SrInP (P3m1)

The starting structure is a calculated one from the Alexandria database (agm003159669).

How was it computed?
r2SCAN: meta-GGA DFT (VASP), gave the structure
HSE06: hybrid DFT (VASP), at the r2SCAN geometry

Computing times, on virtual CPUs of a shared Intel Xeon server
Method | k-points | One run
r2SCAN (VASP) | 9×9×6 | not given
MS2 (GPAW) | 9×9×6 | 2.7 min on 2 CPUs
HLE17 (VASP) | 9×9×6 | not given
HSE06 (VASP) | 5×5×3 | not given
RPA@r2SCAN (VASP) | n/a | not given
One run is the wall time to compute the 3-atom cell from scratch, at fixed geometry with those k-points, plus any analysis of its bands, orbitals and charges, which differs between methods. The RPA's time for a cell covers about twenty starts of its program, on the primitive cell and several k-meshes, which count as one run.

The formation energy's elemental references include orthorhombic P. A mobility here is the drift mobility that phonons alone allow, with no impurities, defects or alloy disorder; a Hall mobility can be 0.6 to 2 times that. It is from the Boltzmann equation at the r2SCAN geometry, with bands fitted to a separate HSE06 run and spin–orbit coupling added. The phonons and couplings are PBEsol's, as the program for them takes no meta-GGA. The phonons are adjusted to match the speeds of sound and zone-centre vibrations of r2SCAN (VASP), and PBEsol's permittivity is lowered by a rule tuned to measured ones. In tests with r2SCAN the mobility was 0.7 to 1.2 times the highest measured one for the purest crystals (Si, Ge, GaAs and InP). Across 33 crystals this ratio was typically 1.3, as it was with PBEsol, and between 0.8 and 5 in four cases out of five. A change of under about 10% can be numerical. For electrons, two kinds of valley lie so close in energy that HSE06's usual error could change the mobility greatly.

Where are the atoms?
The crystal is trigonal (P3m1). Its primitive cell in extended XYZ format, in Å:
3
Lattice="4.1896 0 0 -2.0948 3.6283 0 0 0 5.64" pbc="T T T"
P 2.095 1.209 3.869
Sr 0 0 0.013
In 0 2.419 2.609

What does the calculation predict?
Band gap (eV): r2SCAN gives 0.80, HSE06 gives 0.89
Formation energy (eV/atom): r2SCAN gives −0.828
Volume per atom (Å³): r2SCAN gives 28.58
Electron mobility at 300 K (mean over directions), in cm²/(V s): r2SCAN gives 158

In r2SCAN the gap is indirect; the valence edge is mainly P p and In s. PBEsol+D3(BJ) in the program GPAW disagrees on the band gap, giving 0.42 eV. PBEsol in the program Quantum ESPRESSO disagrees on the band gap, giving 0.54 eV.

What is known of its stability?
At 0 K, r2SCAN finds no imaginary vibration at the zone centre. The RPA's numerical error is about 5 meV per atom in a crystal with a clear gap and 15 in one without, or at times three times that, so it doesn't resolve smaller differences. In RPA@r2SCAN (VASP), at the r2SCAN geometry, this crystal's formation energy from the elements is −0.774 eV/atom.